CsRb3Se12 (P1)

CsRb3Se12 was derived from CsS3 (P-1) by replacing S by Se, then replacing 75% of the Cs by Rb in an ordered pattern.

How was it computed?
Structure relaxed by HSE06 in the program VASP. Also run on that structure: G0W0@r2SCAN (VASP).

Computing times, on virtual CPUs of a shared Intel Xeon server
Method | k-points | One run
HSE06 (VASP) | 3×2×1 | 5.6 min on 6 CPUs
r2SCAN (VASP) | 6×3×2 | 5 min on 8 CPUs
MS-B86bl (VASP) | 6×3×2 | 6.5 min on 4 CPUs
HSEsol (VASP) | 3×2×1 | 4 min on 8 CPUs
G0W0@r2SCAN (VASP) | 3×2×1 | 21 min on 16 CPUs
evGW@r2SCAN (VASP) | 3×2×1 | 25 min on 16 CPUs
One run is the wall time to compute the 16-atom cell from scratch, at fixed geometry with those k-points, plus any analysis of its bands, orbitals and charges, which differs between methods. Semilocal runs correct the energies, forces and stresses of HSE06 (VASP) for a coarse k-mesh, and a single run's time leaves them out.

The G0W0@r2SCAN gap is rough, as its basis and k-mesh aren't fully converged. The HSE06 k-mesh is coarse, which can put its gap about 0.1 eV off.

Where are the atoms?
The crystal is triclinic (P1). Its primitive cell in fractional coordinates:
a, b, c = 4.913, 10.221, 11.604 Å; α, β, γ = 85.88°, 82.64°, 86.61°
Se 0.125 0.0134 0.7179
Se 0.8753 0.9875 0.2792
Se 0.3708 0.2257 0.136
Se 0.6265 0.7757 0.8694
Se 0.3064 0.9554 0.893
Se 0.6921 0.0477 0.105
Se 0.4022 0.5938 0.8276
Se 0.5993 0.4045 0.1823
Se 0.4416 0.3485 0.6512
Se 0.5616 0.6503 0.3436
Se 0.4493 0.1325 0.5946
Se 0.5461 0.8675 0.3984
Rb 0.0322 0.3303 0.4092
Rb 0.1335 0.6707 0.1199
Rb 0.8687 0.3282 0.8824
Cs 0.9694 0.6681 0.5903

What does the calculation predict?
Property | Method and value
Band gap (eV) | HSE06 gives 1.97, G0W0@r2SCAN gives 2.45
Formation energy (eV/atom) | HSE06 gives −0.577
Volume per atom (Å³) | HSE06 gives 35.98

In HSE06 the gap is nearly direct; the conduction edge is mainly Se p. evGW@r2SCAN tends to overestimate gaps. The self-consistent evGW@r2SCAN in the program VASP gives a band gap of 2.89 eV. PBEsol in the program VASP disagrees on the band gap, giving 0.64 eV. Local-orbital PBEsol in the program SIESTA disagrees on the band gap, giving 1.11 eV.

What is known of its stability?
At 0 K, the machine-learned potential PET-OMat-S finds no imaginary vibration in a supercell of 32 atoms.